Relaxed structures: La3FeO6

In La3FeO6, the spins of the Fe atoms were started parallel, alternating in sign from one plane of Fe to the next, or absent. Indices refer to the conventional cell of the ordered crystal (Cmc21). The atoms, the lattice and the sizes of the moments relaxed in each state.

La3FeO6 (Cmc21), spins ferromagnetic, relaxed in PBEsol (VASP):
{"group": "Cmc2_1", "cell": {"a": 9.314, "b": 11.722, "c": 5.648}, "sites": [["Fe", "4a", 0, 0.3087, 0.4999], ["La", "4a", 0, 0.1056, 0.9259], ["La", "8b", 0.1933, 0.3931, 0.9641], ["O", "4a", 0, 0.2851, 0.1706], ["O", "4a", 0, 0.456, 0.6352], ["O", "8b", 0.1525, 0.2398, 0.668], ["O", "8b", 0.1592, 0.0112, 0.1971]]}

La3FeO6 (Cmc21), spins alternating (001) planes, relaxed in PBEsol (VASP):
{"group": "Cmc2_1", "cell": {"a": 9.314, "b": 11.719, "c": 5.648}, "sites": [["Fe", "4a", 0, 0.3089, 0.4998], ["La", "4a", 0, 0.1056, 0.9257], ["La", "8b", 0.1933, 0.393, 0.964], ["O", "4a", 0, 0.2851, 0.1708], ["O", "4a", 0, 0.4559, 0.6363], ["O", "8b", 0.1525, 0.2398, 0.6676], ["O", "8b", 0.1592, 0.0113, 0.197]]}

La3FeO6 (Cmc21), no spin, relaxed in PBEsol (VASP):
{"group": "Cmc2_1", "cell": {"a": 9.269, "b": 11.615, "c": 5.657}, "sites": [["Fe", "4a", 0, 0.3105, 0.4974], ["La", "4a", 0, 0.1059, 0.9244], ["La", "8b", 0.1932, 0.3932, 0.9601], ["O", "4a", 0, 0.2859, 0.1809], ["O", "4a", 0, 0.453, 0.6493], ["O", "8b", 0.1476, 0.2443, 0.6632], ["O", "8b", 0.1583, 0.0105, 0.1957]]}
